Relaxed structures: La4Ag3Sn

Films of La4Ag3Sn with (100) faces were cut to different thicknesses. Each has the bulk's composition, and bare surfaces. Indices refer to the conventional cell of the ordered crystal (I4/mmm). On the cubic axes of the simpler crystal in which Ag and Sn aren't told apart, (100) is of the type {110}. The in-plane lattice was held at the bulk's, and all atoms relaxed.

La4Ag3Sn (I4/mmm), relaxed in PBEsol:
{"group": "I4/mmm", "cell": {"a": 5.386, "c": 15.054}, "sites": [["Ag", "2a", 0, 0, 0], ["Ag", "4e", 0, 0, 0.2482], ["La", "8g", 0, 0.5, 0.1274], ["Sn", "2b", 0, 0, 0.5]]}

The (100) surface of La4Ag3Sn (I4/mmm), 5.4 Å film, relaxed in r2SCAN:
16
Lattice="15.4702 0 0 0 5.4529 0 0 0 15.6924" pbc="T T F"
La 1.959 0 6.434
La 5.924 0 6.441
La 9.546 0 6.441
La 13.512 0 6.434
Sn 0 2.726 6.433
Ag 7.735 2.726 6.773
Ag 3.833 2.726 6.927
Ag 11.637 2.726 6.927
Ag 3.902 0 8.765
Ag 11.568 0 8.765
Ag 0 0 8.92
Sn 7.735 0 9.259
La 1.811 2.726 9.251
La 5.777 2.726 9.259
La 9.694 2.726 9.259
La 13.66 2.726 9.251

The (100) surface of La4Ag3Sn (I4/mmm), 5.4 Å film, relaxed in PBEsol:
16
Lattice="15.0574 0 0 0 5.3858 0 0 0 15.6924" pbc="T T F"
La 1.934 0 6.415
La 5.782 0 6.429
La 9.275 0 6.429
La 13.124 0 6.415
Sn 0 2.693 6.471
Ag 3.706 2.693 6.94
Ag 7.529 2.693 6.858
Ag 11.352 2.693 6.94
Ag 0 0 8.835
Ag 3.823 0 8.752
Ag 11.234 0 8.752
Sn 7.529 0 9.221
La 1.747 2.693 9.264
La 5.595 2.693 9.277
La 9.462 2.693 9.277
La 13.311 2.693 9.264

The (100) surface of La4Ag3Sn (I4/mmm), 8.1 Å film, relaxed in r2SCAN:
24
Lattice="15.4702 0 0 0 5.4529 0 0 0 18.3849" pbc="T T F"
Sn 0 2.726 6.332
La 1.936 0 6.495
La 5.836 0 6.538
La 9.634 0 6.538
La 13.534 0 6.495
Ag 3.865 2.726 6.716
Ag 7.735 2.726 6.699
Ag 11.605 2.726 6.716
Ag 0 0 9.192
Ag 3.797 0 9.192
Sn 7.735 0 9.192
Ag 11.673 0 9.192
La 1.922 2.726 9.192
La 5.736 2.726 9.192
La 9.734 2.726 9.192
La 13.548 2.726 9.192
Ag 3.865 2.726 11.669
Ag 7.735 2.726 11.686
Ag 11.605 2.726 11.669
La 5.836 0 11.847
La 9.634 0 11.847
La 1.936 0 11.89
La 13.534 0 11.89
Sn 0 2.726 12.053

The (100) surface of La4Ag3Sn (I4/mmm), 8.1 Å film, relaxed in PBEsol:
24
Lattice="15.0574 0 0 0 5.3858 0 0 0 18.3849" pbc="T T F"
Sn 0 2.693 6.322
La 1.883 0 6.528
La 13.175 0 6.528
La 5.677 0 6.555
La 9.38 0 6.555
Ag 3.721 2.693 6.729
Ag 7.529 2.693 6.744
Ag 11.337 2.693 6.729
Ag 0 0 9.192
Ag 3.714 0 9.192
Sn 7.529 0 9.192
Ag 11.344 0 9.192
La 1.835 2.693 9.192
La 5.566 2.693 9.192
La 9.491 2.693 9.192
La 13.222 2.693 9.192
Ag 7.529 2.693 11.641
Ag 3.721 2.693 11.656
Ag 11.337 2.693 11.656
La 5.677 0 11.83
La 9.38 0 11.83
La 1.883 0 11.857
La 13.175 0 11.857
Sn 0 2.693 12.063

The (100) surface of La4Ag3Sn (I4/mmm), 10.8 Å film, relaxed in r2SCAN:
32
Lattice="15.4702 0 0 0 5.4529 0 0 0 21.0773" pbc="T T F"
La 1.942 0 6.373
La 13.528 0 6.373
Sn 0 2.726 6.424
La 5.8 0 6.54
La 9.67 0 6.54
Ag 3.9 2.726 6.79
Ag 7.735 2.726 6.822
Ag 11.57 2.726 6.79
Ag 0 0 8.942
Ag 3.748 0 8.92
Ag 11.723 0 8.92
Sn 7.735 0 9.122
La 1.942 2.726 9.263
La 5.741 2.726 9.333
La 9.729 2.726 9.333
La 13.528 2.726 9.263
La 1.994 0 11.744
La 13.476 0 11.744
La 5.793 0 11.815
La 9.677 0 11.815
Sn 0 2.726 11.955
Ag 7.735 2.726 12.135
Ag 3.988 2.726 12.158
Ag 11.483 2.726 12.158
Ag 0 0 14.255
Ag 3.835 0 14.287
Ag 11.636 0 14.287
La 1.935 2.726 14.537
La 13.535 2.726 14.537
Sn 7.735 0 14.653
La 5.793 2.726 14.704
La 9.677 2.726 14.704

The (100) surface of La4Ag3Sn (I4/mmm), 10.8 Å film, relaxed in PBEsol:
32
Lattice="15.0574 0 0 0 5.3858 0 0 0 21.0773" pbc="T T F"
La 1.921 0 6.384
La 13.136 0 6.384
La 5.666 0 6.522
La 9.392 0 6.522
Sn 0 2.693 6.536
Ag 3.789 2.693 6.868
Ag 7.529 2.693 6.919
Ag 11.269 2.693 6.868
Ag 0 0 8.837
Ag 3.695 0 8.889
Ag 11.362 0 8.889
Sn 7.529 0 9.083
La 1.885 2.693 9.334
La 13.172 2.693 9.334
La 5.585 2.693 9.425
La 9.472 2.693 9.425
La 1.943 0 11.652
La 5.644 0 11.744
La 9.414 0 11.744
La 13.114 0 11.652
Sn 0 2.693 11.994
Ag 3.834 2.693 12.188
Ag 7.529 2.693 12.24
Ag 11.224 2.693 12.188
Ag 0 0 14.158
Ag 3.74 0 14.209
Ag 11.317 0 14.209
Sn 7.529 0 14.542
La 1.863 2.693 14.555
La 13.194 2.693 14.555
La 5.608 2.693 14.693
La 9.45 2.693 14.693

The (100) surface of La4Ag3Sn (I4/mmm), 13.5 Å film, relaxed in r2SCAN:
40
Lattice="15.4702 0 0 0 5.4529 0 0 0 23.7697" pbc="T T F"
Sn 0 2.726 6.271
La 1.892 0 6.438
La 13.578 0 6.438
La 5.801 0 6.529
La 9.669 0 6.529
Ag 3.876 2.726 6.712
Ag 7.735 2.726 6.746
Ag 11.594 2.726 6.712
Ag 3.768 0 9.017
Ag 11.702 0 9.017
Ag 0 0 9.206
Sn 7.735 0 9.153
La 1.919 2.726 9.179
La 5.741 2.726 9.234
La 9.729 2.726 9.234
La 13.551 2.726 9.179
La 1.985 0 11.885
La 5.792 0 11.885
La 9.678 0 11.885
La 13.486 0 11.885
Sn 0 2.726 11.885
Ag 3.885 2.726 11.885
Ag 7.735 2.726 11.885
Ag 11.585 2.726 11.885
La 5.741 2.726 14.536
La 9.729 2.726 14.536
Ag 0 0 14.563
Sn 7.735 0 14.617
La 1.919 2.726 14.591
La 13.551 2.726 14.591
Ag 3.768 0 14.752
Ag 11.702 0 14.752
Ag 7.735 2.726 17.024
Ag 3.876 2.726 17.058
Ag 11.594 2.726 17.058
La 5.801 0 17.241
La 9.669 0 17.241
La 1.892 0 17.332
La 13.578 0 17.332
Sn 0 2.726 17.499

The (100) surface of La4Ag3Sn (I4/mmm), 13.5 Å film, relaxed in PBEsol:
40
Lattice="15.0574 0 0 0 5.3858 0 0 0 23.7697" pbc="T T F"
Sn 0 2.693 6.259
La 1.831 0 6.532
La 13.226 0 6.532
La 5.655 0 6.551
La 9.403 0 6.551
Ag 3.755 2.693 6.746
Ag 11.303 2.693 6.746
Ag 7.529 2.693 6.822
Ag 3.718 0 9.053
Ag 11.34 0 9.053
Sn 7.529 0 9.167
La 1.84 2.693 9.178
La 13.217 2.693 9.178
Ag 0 0 9.303
La 5.571 2.693 9.272
La 9.486 2.693 9.272
La 1.96 0 11.885
La 5.643 0 11.885
La 9.414 0 11.885
La 13.097 0 11.885
Sn 0 2.693 11.885
Ag 3.717 2.693 11.885
Ag 7.529 2.693 11.885
Ag 11.34 2.693 11.885
Ag 0 0 14.466
La 5.571 2.693 14.497
La 9.486 2.693 14.497
Sn 7.529 0 14.602
La 1.84 2.693 14.592
La 13.217 2.693 14.592
Ag 3.718 0 14.716
Ag 11.34 0 14.716
Ag 7.529 2.693 16.947
Ag 3.755 2.693 17.024
Ag 11.303 2.693 17.024
La 1.831 0 17.238
La 5.655 0 17.219
La 9.403 0 17.219
La 13.226 0 17.238
Sn 0 2.693 17.51
